Relaxed structures: Mo3Ag

Films of Mo3Ag with (010) faces were cut to different thicknesses. Each has the bulk's composition, and bare surfaces. Indices refer to the conventional cell of the ordered crystal (Cmmm). On the cubic axes of the simpler crystal in which Mo and Ag aren't told apart, (010) is of the type {110}. The in-plane lattice was held at the bulk's, and all atoms relaxed.

Mo3Ag (Cmmm), relaxed in r2SCAN+rVV10:
{"group": "Cmmm", "cell": {"a": 3.181, "b": 4.371, "c": 9.114}, "sites": [["Ag", "2a", 0, 0, 0], ["Mo", "2d", 0, 0, 0.5], ["Mo", "4l", 0, 0.5, 0.2605]]}

The (010) surface of Mo3Ag (Cmmm), 4.3 Å film, relaxed in r2SCAN:
8
Lattice="9.1545 0 0 0 3.1865 0 0 0 15.1741" pbc="T T F"
Ag 0 1.593 6.35
Mo 4.577 1.593 6.586
Mo 2.376 0 6.685
Mo 6.778 0 6.685
Mo 2.376 1.593 8.489
Mo 6.778 1.593 8.489
Mo 4.577 0 8.589
Ag 0 0 8.824

The (010) surface of Mo3Ag (Cmmm), 4.3 Å film, relaxed in PBEsol:
8
Lattice="9.0663 0 0 0 3.1731 0 0 0 15.1741" pbc="T T F"
Ag 0 1.587 6.369
Mo 4.533 1.587 6.59
Mo 2.347 0 6.686
Mo 6.72 0 6.686
Mo 2.347 1.587 8.489
Mo 6.72 1.587 8.489
Mo 4.533 0 8.584
Ag 0 0 8.805

The (010) surface of Mo3Ag (Cmmm), 4.3 Å film, relaxed in r2SCAN+rVV10:
8
Lattice="9.1137 0 0 0 3.1816 0 0 0 15.1741" pbc="T T F"
Ag 0 1.591 6.359
Mo 4.557 1.591 6.581
Mo 2.365 0 6.682
Mo 6.748 0 6.682
Mo 2.365 1.591 8.492
Mo 6.748 1.591 8.492
Mo 4.557 0 8.593
Ag 0 0 8.815

The (010) surface of Mo3Ag (Cmmm), 6.5 Å film, relaxed in r2SCAN:
12
Lattice="9.1545 0 0 0 3.1865 0 0 0 17.3481" pbc="T T F"
Ag 0 1.593 6.39
Mo 4.577 1.593 6.488
Mo 2.531 0 6.607
Mo 6.624 0 6.607
Ag 0 0 8.674
Mo 4.577 0 8.674
Mo 2.366 1.593 8.674
Mo 6.789 1.593 8.674
Mo 2.531 0 10.741
Mo 6.624 0 10.741
Mo 4.577 1.593 10.861
Ag 0 1.593 10.958

The (010) surface of Mo3Ag (Cmmm), 6.5 Å film, relaxed in PBEsol:
12
Lattice="9.0663 0 0 0 3.1731 0 0 0 17.3481" pbc="T T F"
Ag 0 1.587 6.416
Mo 4.533 1.587 6.504
Mo 2.492 0 6.627
Mo 6.574 0 6.627
Ag 0 0 8.674
Mo 4.533 0 8.674
Mo 2.326 1.587 8.674
Mo 6.74 1.587 8.674
Mo 2.492 0 10.722
Mo 6.574 0 10.722
Mo 4.533 1.587 10.844
Ag 0 1.587 10.932

The (010) surface of Mo3Ag (Cmmm), 6.5 Å film, relaxed in r2SCAN+rVV10:
12
Lattice="9.1137 0 0 0 3.1816 0 0 0 17.3481" pbc="T T F"
Ag 0 1.591 6.402
Mo 4.557 1.591 6.489
Mo 2.512 0 6.609
Mo 6.602 0 6.609
Ag 0 0 8.674
Mo 4.557 0 8.674
Mo 2.35 1.591 8.674
Mo 6.763 1.591 8.674
Mo 2.512 0 10.74
Mo 6.602 0 10.74
Ag 0 1.591 10.946
Mo 4.557 1.591 10.859

The (010) surface of Mo3Ag (Cmmm), 8.7 Å film, relaxed in r2SCAN:
16
Lattice="9.1545 0 0 0 3.1865 0 0 0 19.5222" pbc="T T F"
Ag 0 1.593 6.324
Mo 4.577 1.593 6.478
Mo 2.472 0 6.654
Mo 6.683 0 6.654
Mo 2.387 1.593 8.583
Mo 6.768 1.593 8.583
Ag 0 0 8.656
Mo 4.577 0 8.671
Mo 2.387 0 10.939
Mo 6.768 0 10.939
Ag 0 1.593 10.866
Mo 4.577 1.593 10.851
Mo 2.472 1.593 12.868
Mo 6.683 1.593 12.868
Mo 4.577 0 13.044
Ag 0 0 13.199

The (010) surface of Mo3Ag (Cmmm), 8.7 Å film, relaxed in PBEsol:
16
Lattice="9.0663 0 0 0 3.1731 0 0 0 19.5222" pbc="T T F"
Ag 0 1.587 6.367
Mo 4.533 1.587 6.501
Mo 2.446 0 6.675
Mo 6.621 0 6.675
Mo 2.352 1.587 8.615
Mo 6.714 1.587 8.615
Ag 0 0 8.666
Mo 4.533 0 8.675
Mo 4.533 1.587 10.847
Mo 2.352 0 10.907
Mo 6.714 0 10.907
Ag 0 1.587 10.856
Mo 2.446 1.587 12.847
Mo 6.621 1.587 12.847
Mo 4.533 0 13.021
Ag 0 0 13.155

The (010) surface of Mo3Ag (Cmmm), 8.7 Å film, relaxed in r2SCAN+rVV10:
16
Lattice="9.1137 0 0 0 3.1816 0 0 0 19.5222" pbc="T T F"
Ag 0 1.591 6.343
Mo 4.557 1.591 6.482
Mo 2.456 0 6.658
Mo 6.657 0 6.658
Mo 2.37 1.591 8.593
Mo 6.743 1.591 8.593
Ag 0 0 8.662
Mo 4.557 0 8.673
Mo 4.557 1.591 10.849
Mo 2.37 0 10.93
Mo 6.743 0 10.93
Ag 0 1.591 10.86
Mo 2.456 1.591 12.864
Mo 6.657 1.591 12.864
Mo 4.557 0 13.04
Ag 0 0 13.179
